Trigonal Ba2NiCu from first principles

This crystal was derived from Ba2PtCu (R3m) by replacing Pt by Ni.

r2SCAN: meta-GGA DFT (our DFT code), gave the structure
PBEsol: plane-wave DFT (our DFT code), relaxed for itself

Computing times, on virtual CPUs of a shared AMD EPYC server
Method | k-points | One run
r2SCAN (our DFT code) | 9×9×9 | 93 s on 1 CPU
PBEsol (our DFT code) | 9×9×9 | 56 s on 1 CPU
rSCAN (GPAW) | 9×9×9 | not given
HSE06 (our DFT code) | 7×7×7 | 2.5 min on 4 CPUs
One run is the wall time to compute the 4-atom cell from scratch, at fixed geometry with those k-points, plus any analysis of its bands, orbitals and charges, which differs between methods.

The properties listed below are for a state with no moment on Ni. The plasma energy is the unscreened one, from the bands' slopes on the Fermi surface, which was sampled on a fine grid of its own, and not on the k-mesh. It is not the plasmon's energy, which is shifted by transitions between bands. Among metals that have been measured, Drude fits to optical data mostly come within 10% of such values for simple and noble metals. They are up to about 40% lower for transition metals and their compounds, and lower still for strongly correlated ones. The mean over directions is a root mean square. The resistivity is only the part that phonons cause in a perfect, ordered crystal, by the Boltzmann equation with harmonic phonons and no thermal expansion. In tests, half of 74 compounds measured 1.1 to 2 times r2SCAN's value, or 1.2 to 2.1 times PBEsol's, in part from their defects. A quarter measured more, carbides often several times as much, and a few about a third less than was computed. The mean over directions is the inverse of the mean conductivity, and is near a polycrystal's value.

Formation energy (eV/atom): r2SCAN gives 0.005, PBEsol gives −0.014
Volume per atom (Å³): r2SCAN gives 34.33, PBEsol gives 32.10
Resistivity from phonons at 300 K (mean over directions), in μΩ cm: r2SCAN gives 48.2, PBEsol gives 49.8
Drude plasma energy (mean over directions), in eV: r2SCAN gives 3.22, PBEsol gives 3.24

It has no band gap in r2SCAN. It has none in HSE06 either.

At 0 K, r2SCAN finds no imaginary vibration in a supercell of 256 atoms, though the machine-learned potential SevenNet-0 finds almost no stiffness against one strain.

The crystal is trigonal (R3m). Its primitive cell in fractional coordinates:
a, b, c = 4.341, 4.341, 8.782 Å; α, β, γ = 104.31°, 104.31°, 60°
Cu 0.2525 0.2525 0.7576
Ba 0.0003 0.0003 0.0008
Ba 0.8382 0.8382 0.5146
Ni 0.586 0.586 0.7581